Relaxed structures: CsYCdBr6

Films of CsYCdBr6 with (11-20) faces were cut to different thicknesses. Each has the bulk's composition, and bare surfaces. The in-plane lattice was held at the bulk's, and all atoms relaxed.

CsYCdBr6 (P312), relaxed in PBEsol:
{"group": "P312", "cell": {"a": 7.16, "c": 8.02}, "sites": [["Br", "6l", 0.374, 0.0016, 0.701], ["Cd", "1f", "2/3", "1/3", 0.5], ["Cs", "1a", 0, 0, 0], ["Y", "1d", "1/3", "2/3", 0.5]]}

The (11-20) surface of CsYCdBr6 (P312), 3.6 Å film, relaxed in HSE06:
9
Lattice="8.1424 0 0 0 12.6178 0 0 0 15.6907" pbc="T T F"
Br 3.407 12.549 6.008
Br 6.105 9.352 6.935
Br 6.078 3.355 7.188
Y 4.071 1.784 7.845
Cs 0 6.571 7.845
Cd 4.071 10.531 7.845
Br 2.064 3.355 8.502
Br 2.037 9.352 8.755
Br 4.735 12.549 9.682

The (11-20) surface of CsYCdBr6 (P312), 3.6 Å film, relaxed in PBEsol:
9
Lattice="8.0194 0 0 0 12.4012 0 0 0 15.6907" pbc="T T F"
Br 3.441 12.319 5.968
Br 6.103 9.231 7.062
Br 6.036 3.297 7.29
Y 4.01 1.735 7.845
Cs 0 6.419 7.845
Cd 4.01 10.358 7.845
Br 1.984 3.297 8.4
Br 1.916 9.231 8.629
Br 4.579 12.319 9.722

The (11-20) surface of CsYCdBr6 (P312), 3.6 Å film, relaxed in r2SCAN:
9
Lattice="8.1814 0 0 0 12.5124 0 0 0 15.6907" pbc="T T F"
Br 3.5 12.44 5.968
Br 6.193 9.306 7.051
Br 6.132 3.328 7.254
Y 4.091 1.766 7.845
Cs 0 6.463 7.845
Cd 4.091 10.443 7.845
Br 2.049 3.328 8.437
Br 1.988 9.306 8.639
Br 4.681 12.44 9.723

The (11-20) surface of CsYCdBr6 (P312), 7.2 Å film, relaxed in HSE06:
18
Lattice="8.1424 0 0 0 12.6178 0 0 0 19.2712" pbc="T T F"
Br 6.479 2.913 6.04
Br 3.132 0.314 7.656
Br 3.832 4.484 8.037
Cs 7.345 6.149 8.055
Br 6.788 12.226 8.184
Y 5.341 2.07 8.274
Br 4.265 8.377 8.258
Cd 4.542 10.918 8.589
Br 0.862 9.328 9.355
Br 7.281 3.019 9.916
Cd 3.6 4.609 10.682
Br 3.877 2.068 11.013
Y 2.801 8.379 10.997
Br 1.355 5.917 11.087
Br 4.31 10.793 11.234
Cs 0.797 12.458 11.216
Br 5.01 6.623 11.615
Br 1.663 9.222 13.231

The (11-20) surface of CsYCdBr6 (P312), 7.2 Å film, relaxed in PBEsol:
18
Lattice="8.0194 0 0 0 12.4012 0 0 0 19.2712" pbc="T T F"
Br 6.435 2.943 6.169
Br 3.052 0.309 7.718
Br 3.741 4.413 8.052
Br 6.724 12.01 8.129
Cs 7.172 6.025 8.198
Br 4.201 8.207 8.247
Y 5.264 2.031 8.344
Cd 4.502 10.727 8.601
Br 0.834 9.141 9.271
Br 7.185 2.94 10
Cd 3.517 4.526 10.67
Y 2.756 8.232 10.928
Br 3.818 2.006 11.024
Br 1.296 5.809 11.142
Cs 0.847 12.226 11.073
Br 4.278 10.613 11.219
Br 4.967 6.51 11.553
Br 1.584 9.144 13.102

The (11-20) surface of CsYCdBr6 (P312), 7.2 Å film, relaxed in r2SCAN:
18
Lattice="8.1814 0 0 0 12.5124 0 0 0 19.2712" pbc="T T F"
Br 6.522 2.89 6.056
Br 3.115 0.327 7.669
Br 3.849 4.456 8.039
Cs 7.355 6.126 8.095
Br 4.271 8.279 8.247
Br 6.797 12.092 8.188
Y 5.367 2.047 8.285
Cd 4.524 10.822 8.585
Br 0.877 9.266 9.337
Br 7.304 3.01 9.934
Cd 3.657 4.566 10.686
Br 3.911 2.023 11.025
Y 2.814 8.303 10.987
Br 1.384 5.836 11.083
Br 4.333 10.713 11.232
Cs 0.826 12.382 11.176
Br 5.066 6.583 11.603
Br 1.66 9.146 13.215

The (11-20) surface of CsYCdBr6 (P312), 10.7 Å film, relaxed in HSE06:
27
Lattice="8.1424 0 0 0 12.6178 0 0 0 22.8517" pbc="T T F"
Br 4.157 8.927 5.86
Br 5.412 3.778 6.207
Br 5.977 12.521 7.006
Cs 6.858 7.019 7.18
Cd 4.026 10.606 7.747
Y 4.521 2.016 7.976
Br 2.43 0.118 8.117
Br 2.684 3.81 9.093
Br 2.227 9.005 9.445
Br 5.766 9.895 9.748
Br 5.907 2.177 10.308
Br 5.666 6.207 10.511
Cd 4.071 4.123 11.426
Y 4.071 8.334 11.426
Cs 0 12.035 11.426
Br 2.477 6.207 12.34
Br 2.235 2.177 12.544
Br 2.377 9.895 13.103
Br 5.915 9.005 13.406
Br 5.458 3.81 13.759
Br 5.713 0.118 14.734
Y 3.622 2.016 14.876
Cd 4.116 10.606 15.104
Cs 1.285 7.019 15.672
Br 2.165 12.521 15.846
Br 2.731 3.778 16.645
Br 3.986 8.927 16.992

The (11-20) surface of CsYCdBr6 (P312), 10.7 Å film, relaxed in PBEsol:
27
Lattice="8.0194 0 0 0 12.4012 0 0 0 22.8517" pbc="T T F"
Br 4.011 8.767 5.927
Br 5.528 3.721 6.36
Br 5.922 12.27 7.078
Cs 6.688 6.97 7.283
Cd 3.936 10.441 7.805
Y 4.526 1.986 8.074
Br 2.392 0.163 8.205
Br 2.679 3.793 9.076
Br 2.155 8.918 9.506
Br 5.714 9.655 9.72
Br 5.849 2.088 10.422
Br 5.626 6.076 10.566
Cd 4.01 4.021 11.426
Y 4.01 8.179 11.426
Cs 0 11.722 11.426
Br 2.394 6.076 12.286
Br 2.17 2.088 12.43
Br 2.305 9.655 13.132
Br 5.864 8.918 13.346
Br 5.34 3.793 13.775
Br 5.628 0.163 14.646
Y 3.494 1.986 14.778
Cd 4.084 10.441 15.047
Cs 1.332 6.97 15.569
Br 2.097 12.27 15.774
Br 2.491 3.721 16.492
Br 4.008 8.767 16.925

The (11-20) surface of CsYCdBr6 (P312), 10.7 Å film, relaxed in r2SCAN:
27
Lattice="8.1814 0 0 0 12.5124 0 0 0 22.8517" pbc="T T F"
Br 4.163 8.757 5.945
Br 5.528 3.842 6.373
Br 5.88 12.412 6.925
Cs 7.077 7.1 7.278
Cd 3.972 10.5 7.77
Y 4.506 2.019 8.009
Br 2.397 0.108 8.233
Br 2.654 3.809 9.106
Br 2.192 8.867 9.461
Br 5.742 9.86 9.766
Br 5.881 2.083 10.349
Br 5.676 6.129 10.465
Cd 4.091 4.062 11.426
Y 4.091 8.241 11.426
Cs 0 11.903 11.426
Br 2.506 6.129 12.386
Br 2.3 2.083 12.502
Br 2.439 9.86 13.086
Br 5.989 8.867 13.39
Br 5.527 3.809 13.746
Br 5.784 0.108 14.618
Y 3.676 2.019 14.843
Cd 4.21 10.5 15.082
Cs 1.105 7.1 15.574
Br 2.302 12.412 15.926
Br 2.653 3.842 16.479
Br 4.018 8.757 16.906

The (11-20) surface of CsYCdBr6 (P312), 14.3 Å film, relaxed in HSE06:
36
Lattice="8.1424 0 0 0 12.6178 0 0 0 26.4321" pbc="T T F"
Br 5.919 3.824 6.256
Br 5.676 8.714 6.36
Br 6.835 0.018 7.377
Br 3.164 12.569 7.578
Cs 8.136 6.471 7.815
Cd 4.936 10.553 7.903
Y 5.027 2.033 7.962
Br 2.861 3.533 8.979
Br 2.52 9.021 9.109
Br 6.23 2.487 10.336
Br 5.59 6.363 10.421
Br 5.815 10.305 10.427
Cs 0.726 12.519 10.448
Cd 4.076 4.251 11.405
Y 3.932 8.407 11.414
Br 2.283 6.248 12.088
Br 2.724 2.168 12.613
Br 2.464 10.386 12.749
Br 5.678 4.077 13.683
Br 5.418 8.477 13.819
Br 5.86 12.557 14.344
Y 4.21 2.098 15.018
Cd 4.066 10.56 15.028
Br 2.553 0.054 16.011
Br 2.327 3.996 16.005
Cs 7.416 6.211 15.984
Br 1.912 8.796 16.096
Br 5.622 2.712 17.324
Br 5.281 9.842 17.453
Cd 3.206 4.244 18.529
Y 3.115 8.342 18.47
Cs 0.007 0.162 18.617
Br 4.979 6.26 18.854
Br 1.307 6.327 19.055
Br 2.467 2.405 20.072
Br 2.224 10.133 20.176

The (11-20) surface of CsYCdBr6 (P312), 14.3 Å film, relaxed in PBEsol:
36
Lattice="8.0194 0 0 0 12.4012 0 0 0 26.4321" pbc="T T F"
Br 5.843 3.797 6.406
Br 5.505 8.526 6.485
Br 6.702 12.379 7.478
Br 3.046 12.362 7.658
Cs 7.973 6.406 7.9
Cd 4.782 10.354 8.036
Y 4.931 1.995 8.071
Br 2.756 3.465 9.053
Br 2.419 8.921 9.18
Br 6.139 2.436 10.425
Br 5.468 6.257 10.406
Br 5.729 10.132 10.516
Cs 0.702 12.303 10.462
Cd 3.999 4.169 11.424
Y 3.835 8.26 11.459
Br 2.196 6.12 12.126
Br 2.694 2.073 12.607
Br 2.411 10.258 12.768
Br 5.609 4.058 13.664
Br 5.325 8.273 13.826
Br 5.824 12.32 14.306
Y 4.185 2.059 14.973
Cd 4.02 10.37 15.008
Br 2.291 3.931 15.916
Br 2.551 0.056 16.026
Cs 7.317 6.102 15.97
Br 1.881 8.636 16.007
Br 5.6 2.72 17.252
Br 5.264 9.666 17.379
Cd 3.237 4.153 18.397
Y 3.088 8.196 18.361
Cs 0.046 0.206 18.532
Br 4.973 6.162 18.774
Br 1.317 6.179 18.954
Br 2.514 2.325 19.947
Br 2.176 9.997 20.026

The (11-20) surface of CsYCdBr6 (P312), 14.3 Å film, relaxed in r2SCAN:
36
Lattice="8.1814 0 0 0 12.5124 0 0 0 26.4321" pbc="T T F"
Br 5.946 3.843 6.339
Br 5.703 8.565 6.47
Br 6.827 12.508 7.384
Br 3.146 12.458 7.57
Cs 0.056 6.381 7.918
Y 5.021 2.013 7.989
Cd 4.917 10.439 7.956
Br 2.832 3.514 8.992
Br 2.532 8.985 9.127
Br 6.206 2.431 10.385
Br 5.572 6.316 10.368
Cs 0.732 12.419 10.403
Br 5.841 10.262 10.479
Cd 4.085 4.214 11.4
Y 3.952 8.354 11.439
Br 2.279 6.202 12.106
Br 2.74 2.114 12.596
Br 2.498 10.361 12.756
Br 5.684 4.105 13.677
Br 5.441 8.37 13.836
Br 5.903 12.458 14.326
Y 4.229 2.098 14.993
Cd 4.096 10.47 15.032
Br 2.341 4.006 15.953
Cs 7.449 6.163 16.03
Br 1.976 8.687 16.047
Br 2.609 0.06 16.064
Br 5.65 2.729 17.305
Br 5.35 9.77 17.441
Y 3.161 8.269 18.443
Cs 8.125 0.124 18.514
Cd 3.265 4.183 18.476
Br 5.035 6.202 18.862
Br 1.355 6.252 19.048
Br 2.479 2.309 19.962
Br 2.235 10.1 20.093
